Relaxed structures: Be4TeS3

In Be4TeS3, every Be atom was replaced by Ni, Zn or Pt. Each began in the structure of Be4TeS3, and the atoms and the lattice relaxed within its symmetry.

Be4TeS3 (Pm), relaxed in r2SCAN+rVV10:
{"group": "Pm", "cell": {"a": 6.182, "b": 3.603, "c": 6.751, "beta": 106.57}, "sites": [["Be", "1a", 0.1446, 0, 0.3854], ["Be", "1a", 0.8751, 0, 0.6302], ["Be", "1b", 0.3744, 0.5, 0.636], ["Be", "1b", 0.6173, 0.5, 0.3849], ["S", "1a", 0.2339, 0, 0.7207], ["S", "1b", 0.2706, 0.5, 0.3018], ["S", "1b", 0.7373, 0.5, 0.7159], ["Te", "1a", 0.7468, 0, 0.2251]]}

Ni4TeS3 (Pm), relaxed in rVV10:
{"group": "Pm", "cell": {"a": 6.384, "b": 3.697, "c": 6.475, "beta": 109.87}, "sites": [["Ni", "1a", 0.147, 0, 0.3838], ["Ni", "1a", 0.881, 0, 0.633], ["Ni", "1b", 0.3751, 0.5, 0.6369], ["Ni", "1b", 0.6118, 0.5, 0.3894], ["S", "1a", 0.25, 0, 0.7493], ["S", "1b", 0.2481, 0.5, 0.2608], ["S", "1b", 0.7551, 0.5, 0.7502], ["Te", "1a", 0.7319, 0, 0.1964]]}

Zn4TeS3 (Pm), relaxed in rVV10:
{"group": "Pm", "cell": {"a": 6.627, "b": 4.005, "c": 6.978, "beta": 92.66}, "sites": [["S", "1a", 0.2253, 0, 0.8408], ["S", "1b", 0.2761, 0.5, 0.3529], ["S", "1b", 0.7148, 0.5, 0.6595], ["Te", "1a", 0.7692, 0, 0.1441], ["Zn", "1a", 0.1657, 0, 0.1994], ["Zn", "1a", 0.867, 0, 0.7727], ["Zn", "1b", 0.3521, 0.5, 0.7038], ["Zn", "1b", 0.6297, 0.5, 0.3267]]}

Pt4TeS3 (Pm), relaxed in rVV10:
{"group": "Pm", "cell": {"a": 6.731, "b": 3.712, "c": 7.239, "beta": 109.18}, "sites": [["Pt", "1a", 0.1532, 0, 0.331], ["Pt", "1a", 0.9701, 0, 0.6638], ["Pt", "1b", 0.2664, 0.5, 0.6253], ["Pt", "1b", 0.5399, 0.5, 0.4072], ["S", "1a", 0.3354, 0, 0.8377], ["S", "1b", 0.2109, 0.5, 0.1547], ["S", "1b", 0.7852, 0.5, 0.7304], ["Te", "1a", 0.7388, 0, 0.2499]]}

Ni4TeS3 (Pm), held on the lattice of Be4TeS3, relaxed in r2SCAN+rVV10:
{"group": "Pm", "cell": {"a": 6.182, "b": 3.603, "c": 6.745, "beta": 106.47}, "sites": [["Ni", "1a", 0.1472, 0, 0.3944], ["Ni", "1a", 0.8713, 0, 0.6204], ["Ni", "1b", 0.37, 0.5, 0.6283], ["Ni", "1b", 0.624, 0.5, 0.3972], ["S", "1a", 0.238, 0, 0.7355], ["S", "1b", 0.2634, 0.5, 0.2827], ["S", "1b", 0.7431, 0.5, 0.7361], ["Te", "1a", 0.743, 0, 0.2054]]}

Ni4TeS3 (Pm), held on the lattice of Be4TeS3, relaxed in rVV10:
{"group": "Pm", "cell": {"a": 6.213, "b": 3.622, "c": 6.747, "beta": 106.91}, "sites": [["Ni", "1a", 0.1444, 0, 0.3922], ["Ni", "1a", 0.8745, 0, 0.6258], ["Ni", "1b", 0.3707, 0.5, 0.6302], ["Ni", "1b", 0.6242, 0.5, 0.3957], ["S", "1a", 0.2438, 0, 0.7456], ["S", "1b", 0.2591, 0.5, 0.2731], ["S", "1b", 0.7466, 0.5, 0.7448], ["Te", "1a", 0.7367, 0, 0.1927]]}
